Relaxed structures: MgZr3Pd12

One point defect at a time was put into MgZr3Pd12: Zr vacancy (site 2 of 2); Pd vacancy (site 1 of 5); C interstitial. The perfect cell has 32 atoms. Its lattice was held, and the atoms relaxed.

MgZr3Pd12 (P4/mmm), relaxed in r2SCAN:
{"group": "P4/mmm", "cell": {"a": 3.99, "c": 15.896}, "sites": [["Mg", "1a", 0, 0, 0], ["Pd", "1c", 0.5, 0.5, 0], ["Pd", "1d", 0.5, 0.5, 0.5], ["Pd", "2h", 0.5, 0.5, 0.2506], ["Pd", "4i", 0, 0.5, 0.125], ["Pd", "4i", 0, 0.5, 0.3752], ["Zr", "1b", 0, 0, 0.5], ["Zr", "2g", 0, 0, 0.2435]]}

MgZr3Pd12 (P4/mmm), relaxed in PBEsol:
{"group": "P4/mmm", "cell": {"a": 3.96, "c": 15.791}, "sites": [["Mg", "1a", 0, 0, 0], ["Pd", "1c", 0.5, 0.5, 0], ["Pd", "1d", 0.5, 0.5, 0.5], ["Pd", "2h", 0.5, 0.5, 0.2505], ["Pd", "4i", 0, 0.5, 0.1251], ["Pd", "4i", 0, 0.5, 0.3752], ["Zr", "1b", 0, 0, 0.5], ["Zr", "2g", 0, 0, 0.2441]]}

A neutral Zr vacancy (site 2 of 2) in MgZr3Pd12 (P4/mmm), 32-atom cell, relaxed in r2SCAN:
{"group": "I4mm", "cell": {"a": 5.642, "c": 31.791}, "sites": [["Mg", "2a", 0, 0, 0.505], ["Mg", "2a", 0, 0, 0], ["Pd", "4b", 0, 0.5, 0.0013], ["Pd", "4b", 0, 0.5, 0.1249], ["Pd", "4b", 0, 0.5, 0.2492], ["Pd", "4b", 0, 0.5, 0.3748], ["Pd", "8c", 0.2453, 0.2453, 0.064], ["Pd", "8c", 0.2467, 0.2467, 0.186], ["Pd", "8c", 0.249, 0.249, 0.4383], ["Pd", "8c", 0.2492, 0.2492, 0.812], ["Zr", "2a", 0, 0, 0.2493], ["Zr", "2a", 0, 0, 0.3771], ["Zr", "2a", 0, 0, 0.6219], ["Zr", "2a", 0, 0, 0.7448], ["Zr", "2a", 0, 0, 0.8784]]}

A neutral Zr vacancy (site 2 of 2) in MgZr3Pd12 (P4/mmm), 32-atom cell, relaxed in PBEsol:
{"group": "I4mm", "cell": {"a": 5.601, "c": 31.582}, "sites": [["Mg", "2a", 0, 0, 0.0002], ["Mg", "2a", 0, 0, 0.5044], ["Pd", "4b", 0, 0.5, 0.0014], ["Pd", "4b", 0, 0.5, 0.1248], ["Pd", "4b", 0, 0.5, 0.2492], ["Pd", "4b", 0, 0.5, 0.3749], ["Pd", "8c", 0.2456, 0.2456, 0.0641], ["Pd", "8c", 0.2468, 0.2468, 0.1859], ["Pd", "8c", 0.2492, 0.2492, 0.4383], ["Pd", "8c", 0.2493, 0.2493, 0.812], ["Zr", "2a", 0, 0, 0.2491], ["Zr", "2a", 0, 0, 0.3771], ["Zr", "2a", 0, 0, 0.6224], ["Zr", "2a", 0, 0, 0.7451], ["Zr", "2a", 0, 0, 0.878]]}

A neutral Pd vacancy (site 1 of 5) in MgZr3Pd12 (P4/mmm), 32-atom cell, relaxed in r2SCAN:
{"group": "I4/mmm", "cell": {"a": 5.642, "c": 31.791}, "sites": [["Mg", "4c", 0, 0.5, 0], ["Pd", "2b", 0, 0, 0.5], ["Pd", "4e", 0, 0, 0.1244], ["Pd", "4e", 0, 0, 0.2499], ["Pd", "4e", 0, 0, 0.3751], ["Pd", "16m", 0.2492, 0.2492, 0.0616], ["Pd", "16m", 0.25, 0.25, 0.1873], ["Zr", "4d", 0, 0.5, 0.25], ["Zr", "8g", 0, 0.5, 0.121]]}

A neutral Pd vacancy (site 1 of 5) in MgZr3Pd12 (P4/mmm), 32-atom cell, relaxed in PBEsol:
{"group": "I4/mmm", "cell": {"a": 5.601, "c": 31.582}, "sites": [["Mg", "4c", 0, 0.5, 0], ["Pd", "2b", 0, 0, 0.5], ["Pd", "4e", 0, 0, 0.1244], ["Pd", "4e", 0, 0, 0.2499], ["Pd", "4e", 0, 0, 0.375], ["Pd", "16m", 0.2494, 0.2494, 0.0618], ["Pd", "16m", 0.25, 0.25, 0.1873], ["Zr", "4d", 0, 0.5, 0.25], ["Zr", "8g", 0, 0.5, 0.1214]]}

A neutral C interstitial in MgZr3Pd12 (P4/mmm), 32-atom cell, relaxed in r2SCAN:
{"group": "I4mm", "cell": {"a": 5.642, "c": 31.791}, "sites": [["C", "2a", 0, 0, 0.6872], ["Mg", "2a", 0, 0, 0.4992], ["Mg", "2a", 0, 0, 0.9984], ["Pd", "4b", 0, 0.5, 0.1233], ["Pd", "4b", 0, 0.5, 0.2516], ["Pd", "4b", 0, 0.5, 0.3758], ["Pd", "4b", 0, 0.5, 0.4994], ["Pd", "8c", 0.2404, 0.2404, 0.1869], ["Pd", "8c", 0.2476, 0.2476, 0.0602], ["Pd", "8c", 0.2478, 0.2478, 0.3143], ["Pd", "8c", 0.25, 0.25, 0.938], ["Zr", "2a", 0, 0, 0.1188], ["Zr", "2a", 0, 0, 0.2524], ["Zr", "2a", 0, 0, 0.3803], ["Zr", "2a", 0, 0, 0.616], ["Zr", "2a", 0, 0, 0.7558], ["Zr", "2a", 0, 0, 0.8796]]}

A neutral C interstitial in MgZr3Pd12 (P4/mmm), 32-atom cell, relaxed in PBEsol:
{"group": "I4mm", "cell": {"a": 5.601, "c": 31.582}, "sites": [["C", "2a", 0, 0, 0.6872], ["Mg", "2a", 0, 0, 0.4993], ["Mg", "2a", 0, 0, 0.9984], ["Pd", "4b", 0, 0.5, 0.1234], ["Pd", "4b", 0, 0.5, 0.2515], ["Pd", "4b", 0, 0.5, 0.3758], ["Pd", "4b", 0, 0.5, 0.4994], ["Pd", "8c", 0.2415, 0.2415, 0.187], ["Pd", "8c", 0.2475, 0.2475, 0.0604], ["Pd", "8c", 0.2477, 0.2477, 0.3143], ["Pd", "8c", 0.25, 0.25, 0.9379], ["Zr", "2a", 0, 0, 0.1191], ["Zr", "2a", 0, 0, 0.2524], ["Zr", "2a", 0, 0, 0.3801], ["Zr", "2a", 0, 0, 0.616], ["Zr", "2a", 0, 0, 0.7561], ["Zr", "2a", 0, 0, 0.8793]]}
